Tetragonal Ag4OI2 from first principles

Ag4OI2 was modelled from Na4OI2 (I4/mmm) by replacing Na by Ag.

The geometry is from PBEsol (VASP, 520 eV cutoff) under symmetry constraints. Values from the machine-learned potential SevenNet-l3i5 follow a separate relaxation.

Computing times, on virtual CPUs of a shared server
Method | k-points | One run
PBEsol (VASP) | 8×8×8 | 3.9 min on 1 CPU
r2SCAN (VASP) | 8×8×8 | 5.9 min on 2 CPUs
SevenNet-l3i5 | n/a | under 1 s on 1 CPU
One run is the wall time to compute the 7-atom cell from scratch, at fixed geometry with those k-points, plus any analysis of its bands, orbitals and charges, which differs between methods.

A machine-learned potential finds that this structure, once disturbed, distorts and gains at least 41 meV per atom. The density of states is a broadened average over interpolated bands, and can be 20% or more from the value at the Fermi level itself. The orbitals' densities at the program's own Fermi level add up to more than the PBEsol density of states. Two such values in three are over 10% too low, and some by half. The formation energy's elemental references include the I2 molecule.

The crystal is tetragonal (I4/mmm). Its primitive cell in extended XYZ format, in Å:
7
Lattice="-4.392 0 0 0 4.392 0 2.196 -2.196 -7.7306" pbc="T T T"
O 0 0 0
Ag -2.196 2.196 -5.322
Ag 0 2.196 0
Ag 0 0 -2.408
Ag -2.196 0 0
I -2.196 2.196 -2.489
I 0 0 -5.242

Property | PBEsol | SevenNet-l3i5
Formation energy (eV/atom) | −0.153 | −0.144
Volume per atom (Å³) | 21.30 | 22.97
Bulk modulus (GPa) | n/a | 45
Density of states at E_F (states/eV per atom) | 0.05 | n/a
Highest phonon at Γ (cm⁻¹) | 432 | 443

It has no band gap in PBEsol, and the states at the Fermi level are mainly Ag d and I p.

At 0 K, PBEsol finds it unstable, with imaginary vibration at the zone centre (down to 40i cm⁻¹).